BaLi2Ga (R-3m)

BaLi2Ga was built from BaCu2Ga (R-3m) by replacing Cu by Li.

Structure relaxed by r2SCAN in the program VASP. Also run on that structure: the hybrid HSE06 (VASP). Relaxed separately: PBEsol (GPAW) and the machine-learned potential PET-OMAD-S.

Computing times, on virtual CPUs of a shared Intel Xeon server
Method | k-points | One run
r2SCAN (VASP) | 10×10×10 | not given
r2SCAN (GPAW) | 10×10×10 | 2.7 min on 8 CPUs
PBEsol (GPAW) | 10×10×10 | 2.2 min on 2 CPUs
r2SCAN+D3(BJ) (VASP) | 10×10×10 | not given
HSE06 (VASP) | 8×8×8 | not given
PET-OMAD-S | n/a | under 1 s on 1 CPU
One run is the wall time to compute the 4-atom cell from scratch, at fixed geometry with those k-points, plus any analysis of its bands, orbitals and charges, which differs between methods. HSE06 (VASP) takes its exact exchange from every second k-point along each axis.

The Fermi velocity is from interpolated bands, which at times puts it 10 to 20% too low. HSE06 tends to make a metal's bands too wide and its moments too large, so a GGA is often nearer to measurement. The density of states is a broadened average over interpolated bands, and can be 20% or more from the value at the Fermi level itself.

{"space_group": "R-3m (No. 166, hexagonal axes)", "abc_angstrom": [4.679, 4.679, 17.107], "angles": [90, 90, 120], "sites": [["Li", "6c", 0, 0, 0.1918], ["Ga", "3b", 0, 0, 0.5], ["Ba", "3a", 0, 0, 0]]}

At 0 K, local-orbital vdW-DF-C09 in the program SIESTA finds a vibration that is very soft or unstable.

Formation energy (eV/atom): r2SCAN gives −0.217, PBEsol gives −0.161, PET-OMAD-S gives −0.179
Volume per atom (Å³): r2SCAN gives 27.03, PBEsol gives 26.38, PET-OMAD-S gives 25.83
Bulk modulus (GPa): PET-OMAD-S gives 21
Density of states at E_F (states/eV per atom): r2SCAN gives 0.71, HSE06 gives 0.57, PBEsol gives 0.76
Shear modulus (GPa): PET-OMAD-S gives 11
Debye temperature from elasticity (K): PET-OMAD-S gives 194
Highest phonon at Γ (cm⁻¹): PET-OMAD-S gives 346
Mean Fermi velocity (10⁵ m/s): r2SCAN gives 3.9, HSE06 gives 4.8, PBEsol gives 3.8

It has no band gap in r2SCAN. It has none in HSE06 either.